Relaxed structures: GaAl2As3

One point defect at a time was put into GaAl2As3: As vacancy (site 1 of 6); As vacancy (site 3 of 6). The perfect cell has 36 atoms. Its lattice was held, and the atoms relaxed.

GaAl2As3 (Cm), relaxed in r2SCAN (VASP):
{"group": "Cm", "cell": {"a": 13.31, "b": 4.011, "c": 11.341, "beta": 115.16}, "sites": [["Al", "2a", 0.0002, 0, 0.4999], ["Al", "2a", 0.1666, 0.5, 0.3332], ["Al", "2a", 0.1667, 0.5, 0.8336], ["Al", "2a", 0.3336, 0, 0.6668], ["As", "2a", 0, 0.5, 0.1252], ["As", "2a", 0.0002, 0.5, 0.625], ["As", "2a", 0.1665, 0, 0.9581], ["As", "2a", 0.1669, 0, 0.4584], ["As", "2a", 0.3331, 0.5, 0.7914], ["As", "2a", 0.3334, 0.5, 0.292], ["Ga", "2a", 0.3331, 0, 0.1663], ["Ga", "2a", 0.4997, 0.5, 0.9999]]}

GaAl2As3 (Cm), relaxed in PBEsol (GPAW):
{"group": "Cm", "cell": {"a": 13.337, "b": 4.024, "c": 11.366, "beta": 115.23}, "sites": [["Al", "2a", 0.1664, 0.5, 0.3332], ["Al", "2a", 0.3333, 0, 0.1666], ["Al", "2a", 0.3333, 0, 0.6664], ["Al", "2a", 0.4998, 0.5, 0.4999], ["As", "2a", 0.1667, 0, 0.7078], ["As", "2a", 0.167, 0, 0.2089], ["As", "2a", 0.3333, 0.5, 0.5416], ["As", "2a", 0.3334, 0.5, 0.0423], ["As", "2a", 0.4997, 0, 0.8745], ["As", "2a", 0.5, 0, 0.3751], ["Ga", "2a", 0.0001, 0, 0.0001], ["Ga", "2a", 0.1669, 0.5, 0.8335]]}

A neutral As vacancy (site 1 of 6) in GaAl2As3 (Cm), 36-atom cell, spin-polarized, relaxed in r2SCAN (VASP):
35
Lattice="6.655 -6.0169 0.0059 -6.655 -6.0169 -0.0059 4.8309 0 -10.2605" pbc="T T T"
Ga 4.78 -8 -10.247
Ga 4.78 -4.034 -10.247
Ga -1.659 -6.017 -10.111
As 2.317 -7.968 -9.782
As 9.144 -6.017 -9.831
As 2.317 -4.066 -9.782
Al 8.47 -8.004 -8.572
Al 8.47 -4.029 -8.572
Al 1.445 -6.017 -8.462
As 6.045 -8.05 -8.129
As 6.045 -3.983 -8.129
Al -1.112 -7.912 -6.899
Al 5.39 -6.017 -6.859
Al -1.112 -4.121 -6.899
As 3.094 -10.065 -6.46
As 2.953 -6.017 -6.456
As 3.094 -1.968 -6.46
Al -4.227 -6.017 -5.151
Al 2.465 -8.036 -5.148
Al 2.465 -3.998 -5.148
As 0.034 -8.017 -4.723
As 6.646 -6.017 -4.729
As 0.034 -4.016 -4.723
Al 6.049 -8.015 -3.425
Al -0.595 -6.017 -3.418
Al 6.049 -4.019 -3.425
As 3.639 -8.028 -2.993
As -3.037 -6.017 -2.994
As 3.639 -4.006 -2.993
Ga 3 -10.017 -1.691
Ga 3.055 -6.017 -1.696
Ga 3 -2.017 -1.691
As 0.575 -10.018 -1.269
As 0.609 -6.017 -1.273
As 0.575 -2.016 -1.269

A neutral As vacancy (site 1 of 6) in GaAl2As3 (Cm), 36-atom cell, spin-polarized, relaxed in PBEsol (GPAW):
35
Lattice="6.6685 -6.0354 0.0018 -6.6685 -6.0354 -0.0018 4.8471 0 -10.2805" pbc="T T T"
Ga 4.783 -8.014 -10.258
Ga 4.783 -4.057 -10.258
Ga -1.596 -6.035 -10.093
As 2.311 -7.978 -9.783
As 9.213 -6.035 -9.839
As 2.311 -4.093 -9.783
Al 8.498 -8.028 -8.589
Al 8.498 -4.043 -8.589
Al 1.334 -6.035 -8.485
As 6.065 -8.068 -8.141
As 6.065 -4.003 -8.141
Al -1.095 -7.925 -6.931
Al 5.379 -6.035 -6.876
Al -1.095 -4.146 -6.931
As 3.119 -10.095 -6.473
As 2.925 -6.035 -6.504
As 3.119 -1.976 -6.473
Al 2.479 -8.055 -5.167
Al -4.226 -6.035 -5.163
Al 2.479 -4.016 -5.167
As 6.662 -6.035 -4.751
As 0.041 -8.044 -4.736
As 0.041 -4.027 -4.736
Al 6.066 -8.034 -3.438
Al -0.591 -6.035 -3.428
Al 6.066 -4.037 -3.438
As 3.652 -8.05 -3.005
As -3.042 -6.035 -2.994
As 3.652 -4.021 -3.005
Ga 3.007 -10.041 -1.692
Ga 3.083 -6.035 -1.69
Ga 3.007 -2.03 -1.692
As 0.573 -10.046 -1.26
As 0.621 -6.035 -1.277
As 0.573 -2.025 -1.26

A neutral As vacancy (site 3 of 6) in GaAl2As3 (Cm), 36-atom cell, relaxed in r2SCAN (VASP):
35
Lattice="6.655 -6.0169 0.0059 -6.655 -6.0169 -0.0059 4.8309 0 -10.2605" pbc="T T T"
Ga 4.888 -8.058 -10.254
Ga 4.888 -3.976 -10.254
As 2.449 -8.022 -9.868
As 2.449 -4.012 -9.868
As 9.076 -6.017 -9.842
Al 8.466 -8.029 -8.574
Al 1.83 -6.017 -8.576
Al 8.466 -4.005 -8.574
As 6.061 -8.036 -8.091
As -0.614 -6.017 -8.128
As 6.061 -3.998 -8.091
Al -1.207 -8.012 -6.808
Al 5.434 -6.017 -6.837
Al -1.207 -4.022 -6.808
As 3.008 -9.971 -6.387
As 3.003 -6.017 -6.409
As 3.008 -2.062 -6.387
Al 8.985 -6.017 -5.308
Al 2.34 -7.965 -5.066
Al 2.34 -4.069 -5.066
As 6.657 -6.017 -4.674
As -0.111 -7.936 -4.609
As -0.111 -4.097 -4.609
Al -0.596 -10.019 -3.398
Al -0.596 -2.015 -3.398
Al -1.041 -6.017 -3.215
As 3.636 -8.008 -2.989
As 3.636 -4.026 -2.989
Ga -3.423 -7.851 -1.883
Ga -3.423 -4.183 -1.883
Ga 2.971 -6.017 -1.703
As 0.738 -10.061 -1.327
As 0.534 -6.017 -1.274
As 0.738 -1.973 -1.327
Ga -6.622 -6.017 -0.05

A neutral As vacancy (site 3 of 6) in GaAl2As3 (Cm), 36-atom cell, relaxed in PBEsol (GPAW):
35
Lattice="6.6685 -6.0354 0.0018 -6.6685 -6.0354 -0.0018 4.8471 0 -10.2805" pbc="T T T"
Ga 4.909 -8.085 -10.277
Ga 4.909 -3.986 -10.277
As 2.458 -8.048 -9.896
As 9.099 -6.035 -9.868
As 2.458 -4.023 -9.896
Al 8.489 -8.05 -8.59
Al 1.841 -6.035 -8.595
Al 8.489 -4.021 -8.59
As 6.081 -8.062 -8.103
As -0.612 -6.035 -8.141
As 6.081 -4.009 -8.103
Al -1.205 -8.036 -6.811
Al 5.461 -6.035 -6.846
Al -1.205 -4.035 -6.811
As 3.016 -9.999 -6.393
As 3.019 -6.035 -6.423
As 3.016 -2.072 -6.393
Al 9.047 -6.035 -5.269
Al 2.339 -7.984 -5.076
Al 2.339 -4.087 -5.076
As 6.689 -6.035 -4.681
As -0.119 -7.942 -4.602
As -0.119 -4.129 -4.602
Al -0.591 -10.047 -3.409
Al -0.591 -2.023 -3.409
Al -1.11 -6.035 -3.209
As 3.647 -8.035 -2.999
As 3.647 -4.036 -2.999
Ga -3.419 -7.855 -1.908
Ga -3.419 -4.216 -1.908
Ga 2.963 -6.035 -1.711
As 0.756 -10.092 -1.339
As 0.515 -6.035 -1.291
As 0.756 -1.979 -1.339
Ga -6.633 -6.035 -0.055
